Relaxed structures: WMo

Films of WMo with (010) faces were cut to different thicknesses. Each has the bulk's composition, and bare surfaces. Indices refer to the conventional cell of the ordered crystal (Cmmm). On the cubic axes of the simpler crystal in which Mo and W aren't told apart, (010) is of the type {110}. The in-plane lattice was held at the bulk's, and all atoms relaxed.

WMo (Cmmm), relaxed in PBEsol:
{"group": "Cmmm", "cell": {"a": 3.146, "b": 4.443, "c": 13.32}, "sites": [["Mo", "2c", 0, 0.5, 0.5], ["Mo", "4k", 0, 0, 0.3344], ["W", "2a", 0, 0, 0], ["W", "4l", 0, 0.5, 0.1677]]}

The (010) surface of WMo (Cmmm), 4.4 Å film, relaxed in PBEsol:
12
Lattice="13.3196 0 0 0 3.146 0 0 0 15.2213" pbc="T T F"
W 0 1.573 6.536
W 2.171 0 6.568
Mo 6.66 0 6.647
W 11.149 0 6.568
Mo 4.388 1.573 6.621
Mo 8.932 1.573 6.621
Mo 4.388 0 8.6
Mo 8.932 0 8.6
Mo 6.66 1.573 8.574
W 0 0 8.685
W 2.171 1.573 8.653
W 11.149 1.573 8.653

The (010) surface of WMo (Cmmm), 6.7 Å film, relaxed in PBEsol:
18
Lattice="13.3196 0 0 0 3.146 0 0 0 17.4425" pbc="T T F"
W 2.236 0 6.564
Mo 6.66 0 6.595
W 11.084 0 6.564
W 0 1.573 6.565
Mo 4.441 1.573 6.577
Mo 8.878 1.573 6.577
W 0 0 8.721
Mo 4.447 0 8.721
Mo 8.873 0 8.721
W 2.23 1.573 8.721
Mo 6.66 1.573 8.721
W 11.089 1.573 8.721
Mo 6.66 0 10.848
W 2.236 0 10.879
W 11.084 0 10.879
W 0 1.573 10.878
Mo 4.441 1.573 10.866
Mo 8.878 1.573 10.866

The (010) surface of WMo (Cmmm), 8.9 Å film, relaxed in PBEsol:
24
Lattice="13.3196 0 0 0 3.146 0 0 0 19.6638" pbc="T T F"
W 2.225 0 6.564
Mo 6.66 0 6.605
W 11.095 0 6.564
W 0 1.573 6.556
Mo 4.441 1.573 6.587
Mo 8.878 1.573 6.587
W 0 0 8.71
Mo 4.445 0 8.712
Mo 8.875 0 8.712
W 2.226 1.573 8.715
Mo 6.66 1.573 8.718
W 11.093 1.573 8.715
W 2.226 0 10.949
Mo 6.66 0 10.946
W 11.093 0 10.949
W 0 1.573 10.953
Mo 4.445 1.573 10.952
Mo 8.875 1.573 10.952
W 0 0 13.108
Mo 4.441 0 13.077
Mo 8.878 0 13.077
W 2.225 1.573 13.1
Mo 6.66 1.573 13.059
W 11.095 1.573 13.1
